Relaxed structures: Mo2SeTe3

In Mo2SeTe3, every Mo atom was replaced by Zr or W. Each began in the structure of Mo2SeTe3, and the atoms and the lattice relaxed within its symmetry.

Zr2SeTe3 (P3m1), held on the lattice of Mo2SeTe3, relaxed in rev-vdW-DF2 (VASP):
{"group": "P3m1", "cell": {"a": 3.476, "c": 13.793}, "sites": [["Se", "1a", 0, 0, 0.3875], ["Te", "1a", 0, 0, 0.1118], ["Te", "1c", "2/3", "1/3", 0.5959], ["Te", "1c", "2/3", "1/3", 0.8948], ["Zr", "1a", 0, 0, 0.7454], ["Zr", "1c", "2/3", "1/3", 0.2646]]}
